Relaxed structures: KGdO2

Films of KGdO2 with (11-20) faces were cut to different thicknesses. Each has the bulk's composition, and bare surfaces. Indices refer to the conventional cell of the ordered crystal (R-3m). The in-plane lattice was held at the bulk's, and all atoms relaxed.

The (11-20) surface of KGdO2 (R-3m), 3.5 Å film, spin-polarized, relaxed in PBEsol (VASP):
8
Lattice="6.488 0 0 -1.8847 5.756 0 0 0 14.7484" pbc="T T F"
K -0.942 2.878 6.407
O 1.478 1.4 6.727
O 3.125 4.356 6.727
Gd 3.244 0 6.781
O 4.068 1.478 8.021
Gd 2.302 2.878 7.967
O 0.536 4.278 8.021
K 0 0 8.342

The (11-20) surface of KGdO2 (R-3m), 5.2 Å film, spin-polarized, relaxed in PBEsol (VASP):
12
Lattice="6.488 0 0 -1.8847 5.756 0 0 0 16.4968" pbc="T T F"
K -0.942 2.878 6.385
Gd 3.244 0 6.643
O 1.593 1.409 6.63
O 3.011 4.347 6.63
K 0 0 8.248
O 4.083 1.285 8.248
Gd 2.302 2.878 8.248
O 0.52 4.471 8.248
Gd 3.244 0 9.854
O 1.593 1.409 9.867
O 3.011 4.347 9.867
K -0.942 2.878 10.112

The (11-20) surface of KGdO2 (R-3m), 7.0 Å film, spin-polarized, relaxed in PBEsol (VASP):
16
Lattice="6.488 0 0 -1.8847 5.756 0 0 0 18.2453" pbc="T T F"
K -0.942 2.878 6.374
Gd 3.244 0 6.701
O 1.53 1.41 6.676
O 3.073 4.346 6.676
Gd 2.302 2.878 8.091
O 4.061 1.332 8.156
O 0.543 4.424 8.156
K 0 0 8.26
K -0.942 2.878 9.985
O 1.485 1.546 10.089
O 3.118 4.21 10.089
Gd 3.244 0 10.154
Gd 2.302 2.878 11.544
O 4.016 1.468 11.569
O 0.587 4.288 11.569
K 0 0 11.871
